Relaxed structures: ScInN2

A uniaxial stress strained ScInN2 along [001]. Positive strain is tensile. The atoms and the rest of the lattice relaxed, so that the only stress is the imposed one.

ScInN2 (P4/mmm), relaxed in LDA (Quantum ESPRESSO):
{"group": "P4/mmm", "cell": {"a": 3.187, "c": 4.56}, "sites": [["In", "1a", 0, 0, 0], ["N", "1b", 0, 0, 0.5], ["N", "1c", 0.5, 0.5, 0], ["Sc", "1d", 0.5, 0.5, 0.5]]}

ScInN2 (P4/mmm), -1% uniaxial strain along [001], relaxed in LDA (Quantum ESPRESSO):
{"group": "P4/mmm", "cell": {"a": 3.196, "c": 4.515}, "sites": [["In", "1a", 0, 0, 0], ["N", "1b", 0, 0, 0.5], ["N", "1c", 0.5, 0.5, 0], ["Sc", "1d", 0.5, 0.5, 0.5]]}

ScInN2 (P4/mmm), -0.5% uniaxial strain along [001], relaxed in LDA (Quantum ESPRESSO):
{"group": "P4/mmm", "cell": {"a": 3.191, "c": 4.537}, "sites": [["In", "1a", 0, 0, 0], ["N", "1b", 0, 0, 0.5], ["N", "1c", 0.5, 0.5, 0], ["Sc", "1d", 0.5, 0.5, 0.5]]}

ScInN2 (P4/mmm), +0.5% uniaxial strain along [001], relaxed in LDA (Quantum ESPRESSO):
{"group": "P4/mmm", "cell": {"a": 3.182, "c": 4.583}, "sites": [["In", "1a", 0, 0, 0], ["N", "1b", 0, 0, 0.5], ["N", "1c", 0.5, 0.5, 0], ["Sc", "1d", 0.5, 0.5, 0.5]]}

ScInN2 (P4/mmm), +1% uniaxial strain along [001], relaxed in LDA (Quantum ESPRESSO):
{"group": "P4/mmm", "cell": {"a": 3.178, "c": 4.606}, "sites": [["In", "1a", 0, 0, 0], ["N", "1b", 0, 0, 0.5], ["N", "1c", 0.5, 0.5, 0], ["Sc", "1d", 0.5, 0.5, 0.5]]}

ScInN2 (P4/mmm), +1% uniaxial strain along [001], other dimensions held, relaxed in LDA (Quantum ESPRESSO):
{"group": "P4/mmm", "cell": {"a": 3.187, "c": 4.606}, "sites": [["In", "1a", 0, 0, 0], ["N", "1b", 0, 0, 0.5], ["N", "1c", 0.5, 0.5, 0], ["Sc", "1d", 0.5, 0.5, 0.5]]}
